Relaxed structures: Y5InAl4

One point defect at a time was put into Y5InAl4: Al vacancy (site 1 of 2); Y vacancy (site 1 of 3). The perfect cell has 40 atoms. Its lattice was held, and the atoms relaxed.

Y5InAl4 (P4/mmm), relaxed in PBEsol:
{"group": "P4/mmm", "cell": {"a": 3.571, "c": 18.177}, "sites": [["Al", "2h", 0.5, 0.5, 0.0973], ["Al", "2h", 0.5, 0.5, 0.2933], ["In", "1d", 0.5, 0.5, 0.5], ["Y", "1a", 0, 0, 0], ["Y", "2g", 0, 0, 0.1948], ["Y", "2g", 0, 0, 0.3922]]}

A neutral Al vacancy (site 1 of 2) in Y5InAl4 (P4/mmm), 40-atom cell, relaxed in r2SCAN:
{"group": "I4mm", "cell": {"a": 7.214, "c": 36.837}, "sites": [["Al", "2a", 0, 0, 0.104], ["Al", "2a", 0, 0, 0.2016], ["Al", "2a", 0, 0, 0.3959], ["Al", "2a", 0, 0, 0.6031], ["Al", "2a", 0, 0, 0.7042], ["Al", "2a", 0, 0, 0.7984], ["Al", "2a", 0, 0, 0.8944], ["Al", "4b", 0, 0.5, 0.1037], ["Al", "4b", 0, 0.5, 0.2025], ["Al", "4b", 0, 0.5, 0.2986], ["Al", "4b", 0, 0.5, 0.3955], ["In", "2a", 0, 0, 0.4997], ["In", "2a", 0, 0, 0.9999], ["In", "4b", 0, 0.5, 0.4997], ["Y", "8c", 0.2438, 0.2438, 0.2511], ["Y", "8c", 0.2445, 0.2445, 0.3463], ["Y", "8c", 0.2486, 0.2486, 0.653], ["Y", "8c", 0.2496, 0.2496, 0.9456], ["Y", "8c", 0.2496, 0.2496, 0.054]]}

A neutral Al vacancy (site 1 of 2) in Y5InAl4 (P4/mmm), 40-atom cell, relaxed in PBEsol:
{"group": "I4mm", "cell": {"a": 7.142, "c": 36.355}, "sites": [["Al", "2a", 0, 0, 0.104], ["Al", "2a", 0, 0, 0.2011], ["Al", "2a", 0, 0, 0.3964], ["Al", "2a", 0, 0, 0.603], ["Al", "2a", 0, 0, 0.7044], ["Al", "2a", 0, 0, 0.7986], ["Al", "2a", 0, 0, 0.894], ["Al", "4b", 0, 0.5, 0.1036], ["Al", "4b", 0, 0.5, 0.2025], ["Al", "4b", 0, 0.5, 0.2987], ["Al", "4b", 0, 0.5, 0.3955], ["In", "2a", 0, 0, 0], ["In", "2a", 0, 0, 0.4996], ["In", "4b", 0, 0.5, 0.4997], ["Y", "8c", 0.2431, 0.2431, 0.2512], ["Y", "8c", 0.2435, 0.2435, 0.3463], ["Y", "8c", 0.2484, 0.2484, 0.6529], ["Y", "8c", 0.2491, 0.2491, 0.9457], ["Y", "8c", 0.2497, 0.2497, 0.0539]]}

A neutral Y vacancy (site 1 of 3) in Y5InAl4 (P4/mmm), 40-atom cell, relaxed in r2SCAN:
{"group": "I4/mmm", "cell": {"a": 7.214, "c": 36.837}, "sites": [["Al", "16m", 0.2141, 0.2141, 0.0425], ["Al", "16m", 0.2339, 0.2339, 0.3555], ["In", "8f", 0.25, 0.25, 0.25], ["Y", "2b", 0, 0, 0.5], ["Y", "4c", 0, 0.5, 0], ["Y", "4e", 0, 0, 0.1023], ["Y", "4e", 0, 0, 0.194], ["Y", "4e", 0, 0, 0.3022], ["Y", "4e", 0, 0, 0.4112], ["Y", "8g", 0, 0.5, 0.0941], ["Y", "8g", 0, 0.5, 0.1947]]}

A neutral Y vacancy (site 1 of 3) in Y5InAl4 (P4/mmm), 40-atom cell, relaxed in PBEsol:
{"group": "I4/mmm", "cell": {"a": 7.142, "c": 36.355}, "sites": [["Al", "16m", 0.2154, 0.2154, 0.0429], ["Al", "16m", 0.2361, 0.2361, 0.3552], ["In", "8f", 0.25, 0.25, 0.25], ["Y", "2b", 0, 0, 0.5], ["Y", "4c", 0, 0.5, 0], ["Y", "4e", 0, 0, 0.102], ["Y", "4e", 0, 0, 0.1943], ["Y", "4e", 0, 0, 0.3024], ["Y", "4e", 0, 0, 0.4106], ["Y", "8g", 0, 0.5, 0.0945], ["Y", "8g", 0, 0.5, 0.1951]]}
